Relaxed structures: Ti2Pt

Films of Ti2Pt with (100) faces were cut to different thicknesses. Each has the bulk's composition, and bare surfaces. The in-plane lattice was held at the bulk's, and all atoms relaxed.

Ti2Pt (I4/mmm), relaxed in r2SCAN+SOC:
{"group": "I4/mmm", "cell": {"a": 3.148, "c": 9.585}, "sites": [["Pt", "2a", 0, 0, 0], ["Ti", "4e", 0, 0, 0.3362]]}

The (100) surface of Ti2Pt (I4/mmm), 6.3 Å film, relaxed in r2SCAN:
12
Lattice="9.6154 0 0 0 3.146 0 0 0 17.6982" pbc="T T F"
Ti 1.824 1.573 6.557
Ti 7.791 1.573 6.557
Pt 4.808 1.573 6.725
Pt 0 0 7.414
Ti 3.38 0 8.209
Ti 6.235 0 8.209
Ti 1.427 1.573 9.489
Ti 8.188 1.573 9.489
Pt 4.808 1.573 10.285
Pt 0 0 10.973
Ti 2.983 0 11.141
Ti 6.632 0 11.141

The (100) surface of Ti2Pt (I4/mmm), 6.3 Å film, relaxed in PBEsol:
12
Lattice="9.4866 0 0 0 3.1321 0 0 0 17.6982" pbc="T T F"
Ti 1.797 1.566 6.542
Ti 7.69 1.566 6.542
Pt 4.743 1.566 6.715
Pt 0 0 7.521
Ti 3.308 0 8.186
Ti 6.179 0 8.186
Ti 1.436 1.566 9.512
Ti 8.051 1.566 9.512
Pt 4.743 1.566 10.177
Pt 0 0 10.983
Ti 2.947 0 11.156
Ti 6.54 0 11.156

The (100) surface of Ti2Pt (I4/mmm), 6.3 Å film, relaxed in r2SCAN+SOC:
12
Lattice="9.5852 0 0 0 3.1482 0 0 0 17.6982" pbc="T T F"
Ti 1.801 1.574 6.551
Ti 7.785 1.574 6.551
Pt 4.793 1.574 6.711
Pt 0 0 7.465
Ti 3.359 0 8.183
Ti 6.226 0 8.183
Ti 1.433 1.574 9.515
Ti 8.152 1.574 9.515
Pt 4.793 1.574 10.233
Pt 0 0 10.987
Ti 2.992 0 11.147
Ti 6.593 0 11.147

The (100) surface of Ti2Pt (I4/mmm), 7.8 Å film, relaxed in r2SCAN:
15
Lattice="9.6154 0 0 0 3.146 0 0 0 19.2642" pbc="T T F"
Ti 1.693 1.573 6.538
Ti 7.922 1.573 6.538
Pt 4.808 1.573 6.638
Pt 0 0 7.698
Ti 3.263 0 8.06
Ti 6.352 0 8.06
Ti 1.465 1.573 9.632
Pt 4.808 1.573 9.632
Ti 8.15 1.573 9.632
Ti 3.263 0 11.204
Ti 6.352 0 11.204
Pt 0 0 11.567
Pt 4.808 1.573 12.626
Ti 1.693 1.573 12.726
Ti 7.922 1.573 12.726

The (100) surface of Ti2Pt (I4/mmm), 7.8 Å film, relaxed in PBEsol:
15
Lattice="9.4866 0 0 0 3.1321 0 0 0 19.2642" pbc="T T F"
Ti 1.686 1.566 6.549
Ti 7.8 1.566 6.549
Pt 4.743 1.566 6.652
Pt 0 0 7.794
Ti 3.205 0 8.068
Ti 6.281 0 8.068
Ti 1.456 1.566 9.632
Pt 4.743 1.566 9.632
Ti 8.031 1.566 9.632
Ti 3.205 0 11.196
Ti 6.281 0 11.196
Pt 0 0 11.471
Pt 4.743 1.566 12.612
Ti 1.686 1.566 12.715
Ti 7.8 1.566 12.715

The (100) surface of Ti2Pt (I4/mmm), 7.8 Å film, relaxed in r2SCAN+SOC:
15
Lattice="9.5852 0 0 0 3.1482 0 0 0 19.2642" pbc="T T F"
Ti 1.687 1.574 6.533
Ti 7.899 1.574 6.533
Pt 4.793 1.574 6.639
Pt 0 0 7.688
Ti 3.251 0 8.061
Ti 6.334 0 8.061
Ti 1.455 1.574 9.632
Pt 4.793 1.574 9.632
Ti 8.13 1.574 9.632
Ti 3.251 0 11.203
Ti 6.334 0 11.203
Pt 0 0 11.576
Pt 4.793 1.574 12.626
Ti 1.687 1.574 12.731
Ti 7.899 1.574 12.731

The (100) surface of Ti2Pt (I4/mmm), 9.4 Å film, relaxed in r2SCAN:
18
Lattice="9.6154 0 0 0 3.146 0 0 0 20.8303" pbc="T T F"
Ti 1.678 1.573 6.572
Pt 4.808 1.573 6.577
Ti 7.938 1.573 6.572
Pt 0 0 7.874
Ti 3.348 0 8.05
Ti 6.267 0 8.05
Ti 1.611 1.573 9.589
Ti 8.005 1.573 9.589
Pt 4.808 1.573 9.871
Pt 0 0 10.959
Ti 3.197 0 11.241
Ti 6.418 0 11.241
Ti 1.46 1.573 12.78
Ti 8.156 1.573 12.78
Pt 4.808 1.573 12.956
Pt 0 0 14.254
Ti 3.13 0 14.259
Ti 6.485 0 14.259

The (100) surface of Ti2Pt (I4/mmm), 9.4 Å film, relaxed in PBEsol:
18
Lattice="9.4866 0 0 0 3.1321 0 0 0 20.8303" pbc="T T F"
Ti 1.669 1.566 6.573
Pt 4.743 1.566 6.601
Ti 7.817 1.566 6.573
Pt 0 0 7.922
Ti 3.279 0 8.067
Ti 6.208 0 8.067
Ti 1.587 1.566 9.591
Ti 7.9 1.566 9.591
Pt 4.743 1.566 9.845
Pt 0 0 10.985
Ti 3.156 0 11.239
Ti 6.33 0 11.239
Ti 1.464 1.566 12.763
Ti 8.022 1.566 12.763
Pt 4.743 1.566 12.909
Pt 0 0 14.23
Ti 3.074 0 14.257
Ti 6.413 0 14.257

The (100) surface of Ti2Pt (I4/mmm), 9.4 Å film, relaxed in r2SCAN+SOC:
18
Lattice="9.5852 0 0 0 3.1482 0 0 0 20.8303" pbc="T T F"
Ti 1.671 1.574 6.569
Pt 4.793 1.574 6.575
Ti 7.915 1.574 6.569
Pt 0 0 7.878
Ti 3.334 0 8.047
Ti 6.251 0 8.047
Ti 1.602 1.574 9.591
Ti 7.983 1.574 9.591
Pt 4.793 1.574 9.862
Pt 0 0 10.968
Ti 3.19 0 11.239
Ti 6.395 0 11.239
Ti 1.458 1.574 12.783
Ti 8.127 1.574 12.783
Pt 4.793 1.574 12.952
Pt 0 0 14.255
Ti 3.122 0 14.262
Ti 6.463 0 14.262

The (100) surface of Ti2Pt (I4/mmm), 11.0 Å film, relaxed in r2SCAN:
21
Lattice="9.6154 0 0 0 3.146 0 0 0 22.3964" pbc="T T F"
Ti 1.69 1.573 6.551
Pt 4.808 1.573 6.616
Ti 7.926 1.573 6.551
Pt 0 0 7.834
Ti 3.302 0 8.044
Ti 6.313 0 8.044
Ti 1.539 1.573 9.604
Ti 8.076 1.573 9.604
Pt 4.808 1.573 9.762
Pt 0 0 11.198
Ti 3.172 0 11.198
Ti 6.443 0 11.198
Pt 4.808 1.573 12.634
Ti 1.539 1.573 12.792
Ti 8.076 1.573 12.792
Ti 3.302 0 14.352
Ti 6.313 0 14.352
Pt 0 0 14.562
Ti 1.69 1.573 15.845
Pt 4.808 1.573 15.78
Ti 7.926 1.573 15.845

The (100) surface of Ti2Pt (I4/mmm), 11.0 Å film, relaxed in PBEsol:
21
Lattice="9.4866 0 0 0 3.1321 0 0 0 22.3964" pbc="T T F"
Ti 1.679 1.566 6.568
Pt 4.743 1.566 6.64
Ti 7.807 1.566 6.568
Pt 0 0 7.896
Ti 3.245 0 8.068
Ti 6.242 0 8.068
Ti 1.523 1.566 9.611
Ti 7.964 1.566 9.611
Pt 4.743 1.566 9.768
Pt 0 0 11.198
Ti 3.123 0 11.198
Ti 6.364 0 11.198
Pt 4.743 1.566 12.628
Ti 1.523 1.566 12.785
Ti 7.964 1.566 12.785
Ti 3.245 0 14.328
Ti 6.242 0 14.328
Pt 0 0 14.501
Ti 1.679 1.566 15.828
Pt 4.743 1.566 15.757
Ti 7.807 1.566 15.828

The (100) surface of Ti2Pt (I4/mmm), 11.0 Å film, relaxed in r2SCAN+SOC:
21
Lattice="9.5852 0 0 0 3.1482 0 0 0 22.3964" pbc="T T F"
Ti 1.689 1.574 6.543
Ti 7.896 1.574 6.543
Pt 4.793 1.574 6.612
Pt 0 0 7.807
Ti 3.293 0 8.045
Ti 6.292 0 8.045
Ti 1.529 1.574 9.599
Ti 8.057 1.574 9.599
Pt 4.793 1.574 9.764
Pt 0 0 11.198
Ti 3.159 0 11.198
Ti 6.426 0 11.198
Pt 4.793 1.574 12.632
Ti 1.529 1.574 12.798
Ti 8.057 1.574 12.798
Ti 3.293 0 14.352
Ti 6.292 0 14.352
Pt 0 0 14.589
Pt 4.793 1.574 15.784
Ti 1.689 1.574 15.853
Ti 7.896 1.574 15.853
